Computed properties of Li8ZnCdN4 (P2/m)

Li8ZnCdN4 was derived from Li4ZnN2 (R-3m) by replacing 50% of the Zn by Cd in an ordered pattern.

Structure relaxed by PBEsol in the program VASP. Also run on that structure: the hybrid HSE06 (VASP). Relaxed separately: the machine-learned potential PET-OMat-S and r2SCAN (VASP).

Computing times, on virtual CPUs of a shared Intel Xeon server
Method | k-points | One run
PBEsol (VASP) | 7×4×4 | 2.2 min on 1 CPU
r2SCAN (VASP) | 7×4×4 | 5.9 min on 2 CPUs
TASK (VASP) | 7×4×4 | 19 min on 1 CPU
HSE06 (VASP) | 4×3×2 | 2.2 min on 8 CPUs
DD-r2SCANH (VASP) | 4×3×2 | 3.9 min on 8 CPUs
HSE06+BSE (VASP) | 9×6×5 | 77 min on 16 CPUs
PET-OMat-S | n/a | under 1 s on 1 CPU
One run is the wall time to compute the 14-atom cell from scratch, at fixed geometry with those k-points, plus any analysis of its bands, orbitals and charges, which differs between methods. One run of DD-r2SCANH (VASP) leaves out the run for its permittivity. The time of a method with +BSE in its name includes its semilocal bands and screening, but not the run whose gap it borrows.

Optical values are for the mean permittivity over polarisations, from direct transitions, broadened by 0.1 eV or more, and lack excitons, local fields and phonons. They have a k-mesh of their own (14×8×8), which can leave them a few per cent off. For HSE06 they come from the transitions of PBEsol, all moved by the difference between the direct gaps, which can jump by a few tenths of an eV where that gap changes its k-point or its bands. The onset of absorption is not the band gap. In tests on known crystals, it was typically 23% too low in PBEsol and 8% too low in r2SCAN, but 9% too high with the hybrid HSE06. In tests on transparent crystals, the index at 589 nm was typically 11% too high in PBEsol and 6% too high in r2SCAN, and 3 or 4% off with the hybrid HSE06. In tests on known crystals, the index and extinction at 193 nm were typically 0.1 off, and at times 0.6. A method whose gap is too narrow can find absorption in a crystal that is really transparent at that wavelength.

Property | Method and value
Band gap (eV) | PBEsol gives 0.70, HSE06 gives 1.62, r2SCAN gives 1.03
Formation energy (eV/atom) | PBEsol gives −0.383, PET-OMat-S gives −0.375, r2SCAN gives −0.451
Volume per atom (Å³) | PBEsol gives 10.55, PET-OMat-S gives 10.86, r2SCAN gives 10.57
Onset of strong absorption (10 per μm), in eV | PBEsol gives 2.20, HSE06 gives 3.04, r2SCAN gives 2.52
Reflectance at 589 nm (%) | PBEsol gives 29.5, HSE06 gives 20.3, r2SCAN gives 23.7
Refractive index at 589 nm | PBEsol gives 3.34, HSE06 gives 2.64, r2SCAN gives 2.89
Extinction coefficient at 193 nm | PBEsol gives 1.11, HSE06 gives 1.72, r2SCAN gives 1.29
Bulk modulus (GPa) | PBEsol gives 68, PET-OMat-S gives 64

In PBEsol the gap is indirect; the valence edge is mainly N p.

At 0 K, PBEsol finds no imaginary vibration at the zone centre. Its PBEsol energy of mixing from Li4ZnN2 and Li4CdN2 in the R-3m structure is +7 meV/atom.

Monoclinic, P2/m (No. 10), with a = 6.240 Å, b = 3.597 Å, c = 6.903 Å, β = 107.6°
Li 2m (0.202, 0, 0.610), 2n (0.301, 1/2, 0.406), 2n (0.076, 1/2, 0.729), 2m (0.422, 0, 0.260)
N 2m (0.106, 0, 0.311), 2n (0.594, 1/2, 0.281)
Cd 1a (0, 0, 0)
Zn 1e (1/2, 1/2, 0)